Relaxed structures: InAlO3

In InAlO3, every In atom was replaced by Ga or Lu. Each began in the structure of InAlO3, and the atoms and the lattice relaxed within its symmetry.

LuAlO3 (R3c), relaxed in PBE (VASP):
{"group": "R3c", "cell": {"a": 5.235, "c": 13.036}, "sites": [["Al", "6a", 0, 0, 0.1486], ["Lu", "6a", 0, 0, 0.3768], ["O", "18b", 0.01, 0.4147, 0.9082]]}

LuAlO3 (R3c), held on the lattice of InAlO3, relaxed in PBE (VASP):
{"group": "R3c", "cell": {"a": 5.199, "c": 13.516}, "sites": [["Al", "6a", 0, 0, 0.3511], ["Lu", "6a", 0, 0, 0.1289], ["O", "18b", 0.0797, 0.344, 0.4233]]}
